Relaxed structures: Mn3Co6Ga2Ge

In Mn3Co6Ga2Ge, every Ge atom was replaced by Si or Sn. Each began in the structure of Mn3Co6Ga2Ge, and the atoms and the lattice relaxed within its symmetry.

Mn3Co6Ga2Ge (P-3m1), spin-polarized, relaxed in PBEsol (VASP):
{"group": "P-3m1", "cell": {"a": 3.987, "c": 9.765}, "sites": [["Co", "2c", 0, 0, 0.2475], ["Co", "2d", "1/3", "2/3", 0.0807], ["Co", "2d", "1/3", "2/3", 0.5832], ["Ga", "2d", "1/3", "2/3", 0.3331], ["Ge", "1a", 0, 0, 0], ["Mn", "1b", 0, 0, 0.5], ["Mn", "2d", "1/3", "2/3", 0.8304]]}

Mn3Co6Ga2Sn (P-3m1), held on the lattice of Mn3Co6Ga2Ge, spin-polarized, relaxed in PBEsol (VASP):
{"group": "P-3m1", "cell": {"a": 3.987, "c": 9.765}, "sites": [["Co", "2c", 0, 0, 0.2577], ["Co", "2d", "1/3", "2/3", 0.0922], ["Co", "2d", "1/3", "2/3", 0.5825], ["Ga", "2d", "1/3", "2/3", 0.3378], ["Mn", "1b", 0, 0, 0.5], ["Mn", "2d", "1/3", "2/3", 0.8259], ["Sn", "1a", 0, 0, 0]]}
